Relaxed structures: Hf2TaC2N

In Hf2TaC2N, every Hf atom was replaced by Zr or Mo. Each began in the structure of Hf2TaC2N, and the atoms and the lattice relaxed within its symmetry.

Hf2TaC2N (P-3m1), relaxed in r2SCAN (our DFT code):
{"group": "P-3m1", "cell": {"a": 3.219, "c": 7.838}, "sites": [["C", "2d", "1/3", "2/3", 0.1637], ["Hf", "2d", "1/3", "2/3", 0.6757], ["N", "1b", 0, 0, 0.5], ["Ta", "1a", 0, 0, 0]]}

Zr2TaC2N (P-3m1), relaxed in r2SCAN (our DFT code):
{"group": "P-3m1", "cell": {"a": 3.245, "c": 7.917}, "sites": [["C", "2d", "1/3", "2/3", 0.1592], ["N", "1b", 0, 0, 0.5], ["Ta", "1a", 0, 0, 0], ["Zr", "2d", "1/3", "2/3", 0.6748]]}

Zr2TaC2N (P-3m1), relaxed in PBE (SIESTA):
{"group": "P-3m1", "cell": {"a": 3.253, "c": 7.942}, "sites": [["C", "2d", "1/3", "2/3", 0.1591], ["N", "1b", 0, 0, 0.5], ["Ta", "1a", 0, 0, 0], ["Zr", "2d", "1/3", "2/3", 0.6745]]}

Mo2TaC2N (P-3m1), unstable to distortion according to a learned potential, relaxed in r2SCAN (our DFT code):
{"group": "P-3m1", "cell": {"a": 3.069, "c": 7.766}, "sites": [["C", "2d", "1/3", "2/3", 0.167], ["Mo", "2d", "1/3", "2/3", 0.6783], ["N", "1b", 0, 0, 0.5], ["Ta", "1a", 0, 0, 0]]}

Mo2TaC2N (P-3m1), unstable to distortion according to a learned potential, relaxed in PBE (SIESTA):
{"group": "P-3m1", "cell": {"a": 3.082, "c": 7.805}, "sites": [["C", "2d", "1/3", "2/3", 0.1669], ["Mo", "2d", "1/3", "2/3", 0.6786], ["N", "1b", 0, 0, 0.5], ["Ta", "1a", 0, 0, 0]]}

Mo2TaC2N (P-3m1), held on the lattice of Hf2TaC2N, relaxed in PBEsol (our DFT code):
{"group": "P-3m1", "cell": {"a": 3.198, "c": 7.8}, "sites": [["C", "2d", "1/3", "2/3", 0.1681], ["Mo", "2d", "1/3", "2/3", 0.6786], ["N", "1b", 0, 0, 0.5], ["Ta", "1a", 0, 0, 0]]}

Mo2TaC2N (P-3m1), held on the lattice of Hf2TaC2N, relaxed in r2SCAN (our DFT code):
{"group": "P-3m1", "cell": {"a": 3.219, "c": 7.839}, "sites": [["C", "2d", "1/3", "2/3", 0.167], ["Mo", "2d", "1/3", "2/3", 0.6799], ["N", "1b", 0, 0, 0.5], ["Ta", "1a", 0, 0, 0]]}

Mo2TaC2N (P-3m1), held on the lattice of Hf2TaC2N, relaxed in PBE (SIESTA):
{"group": "P-3m1", "cell": {"a": 3.232, "c": 7.877}, "sites": [["C", "2d", "1/3", "2/3", 0.1671], ["Mo", "2d", "1/3", "2/3", 0.6804], ["N", "1b", 0, 0, 0.5], ["Ta", "1a", 0, 0, 0]]}
